Cu2NiPbO4 (P2/m)

Cu2NiPbO4 was built from Cu2NiSnO4 (P2/m) by replacing Sn by Pb.

Method
The geometry is from r2SCAN (our DFT code, 500 eV cutoff) under symmetry constraints. Values from the hybrid HSE06 (our DFT code) and PBEsol (our DFT code) follow a separate relaxation.

Computing times, on virtual CPUs of a shared AMD EPYC server
Method | k-points | One run
r2SCAN (our DFT code) | 7×11×6 | 2.9 min on 1 CPU
PBEsol (our DFT code) | 7×11×6 | 89 s on 1 CPU
TM (VASP) | 7×11×6 | not given
r2SCAN (our DFT code, second run) | 7×11×6 | 56 s on 2 CPUs
HSE06 (our DFT code) | 7×10×6 | 72 s on 12 CPUs
PBEsol+DMFT (w2dynamics) | 10×6×6 | not given
One run is the wall time to compute the 8-atom cell from scratch, at fixed geometry with those k-points, plus any analysis of its bands, orbitals and charges, which differs between methods. DMFT's k-points and times are for primitive cells, which can have fewer atoms, and one run covers its bands and all the iterations of its loop.

Spin-orbit coupling is left out of the properties listed below, though the crystal holds Pb. Bulk Cu2NiPbO4 was computed with parallel spins. At its relaxed geometry under PBEsol, the lower of two antiparallel starts ends about 25 meV per magnetic atom lower, so the moment, gap and stability given are not the ground state's.

Structure
data_Cu2NiPbO4
_symmetry_space_group_name_H-M 'P2/m'
_symmetry_Int_Tables_number 10
_cell_length_a 5.496
_cell_length_b 3.286
_cell_length_c 6.07
_cell_angle_alpha 90
_cell_angle_beta 108.27
_cell_angle_gamma 90
loop_
_atom_site_label
_atom_site_fract_x
_atom_site_fract_y
_atom_site_fract_z
O1 0.0916 0 0.3171
O2 0.6241 0.5 0.3129
Ni1 0 0.5 0.5
Cu1 0 0 0
Cu2 0.5 0.5 0
Pb1 0.5 0 0.5

Properties
Property | Method and value
Band gap (eV) | r2SCAN gives 0.02, HSE06 gives 1.01, PBEsol gives 0.00
Formation energy (eV/atom) | r2SCAN gives −0.846, HSE06 gives −0.849, PBEsol gives −0.649
Spin moment per atom (μB) | r2SCAN gives 0.25, HSE06 gives 0.25, PBEsol gives 0.24
Volume per atom (Å³) | r2SCAN gives 13.01, HSE06 gives 13.04, PBEsol gives 12.93
Bulk modulus (GPa) | PBEsol gives 123

The r2SCAN gap is so narrow that the bands may be crossed or inverted. Dynamical mean-field theory (PBEsol+DMFT in w2dynamics; U = 8.9 eV and J = 0.93 eV on Ni d; a static U of 8 eV on O p) describes the paramagnet at 600 K. Such results depend on U and J, and a gap is typically 0.6 eV off. The paramagnet is an insulator, whose states are 2% Ni d just below the gap and 1% just above. It has a gap of about 0.2 eV and unscreened d moments of up to 1.9 μB.

Stability
At 0 K, r2SCAN finds no imaginary vibration at the zone centre.